Relaxed structures: Sr2CaGa3Ge3H3

In Sr2CaGa3Ge3H3, every Ge atom was replaced by Si or Sn. Each began in the structure of Sr2CaGa3Ge3H3, and the atoms and the lattice relaxed within its symmetry.

Sr2CaGa3Ge3H3 (R3), relaxed in r2SCAN (our DFT code):
{"group": "R3", "cell": {"a": 7.235, "c": 14.788}, "sites": [["Ca", "3a", 0, 0, 0.9975], ["Ga", "9b", 0.0019, 0.6731, 0.1459], ["Ge", "9b", 0.0062, 0.3365, 0.5204], ["H", "9b", 0.0024, 0.6805, 0.0291], ["Sr", "3a", 0, 0, 0.3311], ["Sr", "3a", 0, 0, 0.6664]]}

Sr2CaGa3Ge3H3 (R3), relaxed in PBE (CP2K):
{"group": "R3", "cell": {"a": 7.342, "c": 14.985}, "sites": [["Ca", "3a", 0, 0, 0.3326], ["Ga", "9b", 0.0025, 0.6738, 0.4788], ["Ge", "9b", 0.0069, 0.337, 0.8549], ["H", "9b", 0.0023, 0.6807, 0.3603], ["Sr", "3a", 0, 0, 0.0012], ["Sr", "3a", 0, 0, 0.6655]]}

Sr2CaGa3Si3H3 (R3), relaxed in r2SCAN (our DFT code):
{"group": "R3", "cell": {"a": 7.154, "c": 14.766}, "sites": [["Ca", "3a", 0, 0, 0.998], ["Ga", "9b", 0.0016, 0.6722, 0.1478], ["H", "9b", 0.0022, 0.6803, 0.0299], ["Si", "9b", 0.0055, 0.3362, 0.5174], ["Sr", "3a", 0, 0, 0.3315], ["Sr", "3a", 0, 0, 0.6663]]}

Sr2CaGa3Si3H3 (R3), relaxed in PBE (CP2K):
{"group": "R3", "cell": {"a": 7.213, "c": 14.825}, "sites": [["Ca", "3a", 0, 0, 0.331], ["Ga", "9b", 0.0016, 0.6726, 0.4818], ["H", "9b", 0.002, 0.6802, 0.3613], ["Si", "9b", 0.0057, 0.3362, 0.8518], ["Sr", "3a", 0, 0, 0.0003], ["Sr", "3a", 0, 0, 0.6653]]}

Sr2CaGa3Sn3H3 (R3), relaxed in r2SCAN (our DFT code):
{"group": "R3", "cell": {"a": 7.646, "c": 15.296}, "sites": [["Ca", "3a", 0, 0, 0.3419], ["Ga", "9b", 0.0031, 0.6735, 0.472], ["H", "9b", 0.0033, 0.6804, 0.3602], ["Sn", "9b", 0.0072, 0.3379, 0.8555], ["Sr", "3a", 0, 0, 0.0059], ["Sr", "3a", 0, 0, 0.6705]]}

Sr2CaGa3Sn3H3 (R3), relaxed in PBE (CP2K):
{"group": "R3", "cell": {"a": 7.755, "c": 15.456}, "sites": [["Ca", "3a", 0, 0, 0.0097], ["Ga", "9b", 0.0035, 0.6742, 0.1379], ["H", "9b", 0.0031, 0.6805, 0.0246], ["Sn", "9b", 0.0078, 0.3383, 0.5238], ["Sr", "3a", 0, 0, 0.3384], ["Sr", "3a", 0, 0, 0.6741]]}

Sr2CaGa3Sn3H3 (R3), held on the lattice of Sr2CaGa3Ge3H3, relaxed in PBEsol (our DFT code) (doubtful):
{"group": "R3", "cell": {"a": 7.213, "c": 14.408}, "sites": [["Ca", "3a", 0, 0, 0.344], ["Ga", "9b", 0.0045, 0.6618, 0.1382], ["H", "9b", 0.0024, 0.6804, 0.353], ["Sn", "9b", 0.0097, 0.3393, 0.8607], ["Sr", "3a", 0, 0, 0.0091], ["Sr", "3a", 0, 0, 0.6726]]}

Sr2CaGa3Sn3H3 (R3), held on the lattice of Sr2CaGa3Ge3H3, relaxed in r2SCAN (our DFT code):
{"group": "R3", "cell": {"a": 7.236, "c": 14.783}, "sites": [["Ca", "3a", 0, 0, 0.3422], ["Ga", "9b", 0.0042, 0.6753, 0.4713], ["H", "9b", 0.0027, 0.6809, 0.357], ["Sn", "9b", 0.0089, 0.3388, 0.8585], ["Sr", "3a", 0, 0, 0.0074], ["Sr", "3a", 0, 0, 0.6711]]}

Sr2CaGa3Sn3H3 (R3), held on the lattice of Sr2CaGa3Ge3H3, relaxed in PBE (CP2K):
{"group": "R3", "cell": {"a": 7.341, "c": 14.985}, "sites": [["Ca", "3a", 0, 0, 0.0102], ["Ga", "9b", 0.0046, 0.676, 0.1372], ["H", "9b", 0.0024, 0.6808, 0.0215], ["Sn", "9b", 0.0096, 0.3391, 0.5266], ["Sr", "3a", 0, 0, 0.3392], ["Sr", "3a", 0, 0, 0.6757]]}
